Relaxed structures: HgS

Hydrostatic pressure was applied to HgS. The atoms and the lattice relaxed at each pressure.

HgS (F-43m), at 1 GPa, relaxed in PBEsol (VASP):
{"group": "F-43m", "cell": {"a": 5.858}, "sites": [["Hg", "4a", 0, 0, 0], ["S", "4c", 0.25, 0.25, 0.25]]}

HgS (F-43m), at 2 GPa, relaxed in PBEsol (VASP):
{"group": "F-43m", "cell": {"a": 5.829}, "sites": [["Hg", "4a", 0, 0, 0], ["S", "4c", 0.25, 0.25, 0.25]]}

HgS (F-43m), at 3 GPa, relaxed in PBEsol (VASP):
{"group": "F-43m", "cell": {"a": 5.802}, "sites": [["Hg", "4a", 0, 0, 0], ["S", "4c", 0.25, 0.25, 0.25]]}
